Relaxed structures: ZrW2MoSi4

In ZrW2MoSi4, every Mo atom was replaced by V or Ta. Each began in the structure of ZrW2MoSi4, and the atoms and the lattice relaxed within its symmetry.

ZrW2MoSi4 (C2/m), unstable to distortion according to a learned potential, relaxed in PBEsol (GPAW):
{"group": "C2/m", "cell": {"a": 8.925, "b": 4.218, "c": 6.618, "beta": 97.76}, "sites": [["Mo", "2c", 0, 0, 0.5], ["Si", "4i", 0.0978, 0.5, 0.3731], ["Si", "4i", 0.1892, 0, 0.8924], ["W", "4i", 0.249, 0, 0.2918], ["Zr", "2b", 0, 0.5, 0]]}
